Computed properties of Li2MnSnS4 (I-42m)

This crystal was modelled from Cu2MnSnS4 (I-42m) by replacing Cu by Li.

The geometry is from PBEsol (GPAW, 550 eV cutoff) under symmetry constraints. Single-point runs followed with PBE (VASP). Values from the machine-learned potential MACE-MPA-0 follow a separate relaxation.

Computing times, on virtual CPUs of a shared server
Method | k-points | One run
PBEsol (GPAW) | 9×9×9 | 3.9 min on 8 CPUs
PBE (VASP) | 9×9×9 | not given
MACE-MPA-0 | n/a | under 1 s on 1 CPU
One run is the wall time to compute the 8-atom cell from scratch, at fixed geometry with those k-points, plus any analysis of its bands, orbitals and charges, which differs between methods.

The formation energy's elemental references include antiferromagnetic fcc Mn and the S8 molecule. Bulk Li2MnSnS4 was computed with parallel spins. At its relaxed geometry under PBEsol, one antiparallel start ends within 15 meV per magnetic atom, so the true order is left open.

The crystal is tetragonal (I-42m). Its primitive cell in POSCAR format:
Li2MnSnS4
1.0
-2.7413 2.7413 5.6885
2.7413 -2.7413 5.6885
2.7413 2.7413 -5.6885
S Mn Li Sn
4 1 2 1
Direct
0.3707 0.8766 0
0.8766 0.3707 0
0.6293 0.6293 0.5059
0.1234 0.1234 0.4941
0 0 0
0.75 0.25 0.5
0.25 0.75 0.5
0.5 0.5 0

Li has 4 S at 2.41 Å; Mn has 4 S at 2.38 Å; Sn has 4 S at 2.41 Å.

At 0 K, MACE-MPA-0 finds no imaginary vibration in a supercell of 64 atoms.

Property | PBEsol | MACE-MPA-0 | PBE
Band gap (eV) | 0.61 | n/a | 0.74
Formation energy (eV/atom) | −0.811 | −0.864 | n/a
Spin moment per atom (μB) | 0.62 | n/a | 0.63
Volume per atom (Å³) | 21.37 | 22.08 | n/a
Bulk modulus (GPa) | n/a | 41 | n/a

In PBEsol the valence edge is mainly S p and Mn d; the conduction edge is mainly Mn d and Sn s. Local-orbital LDA in the program SIESTA disagrees on the band gap, giving 0.20 eV.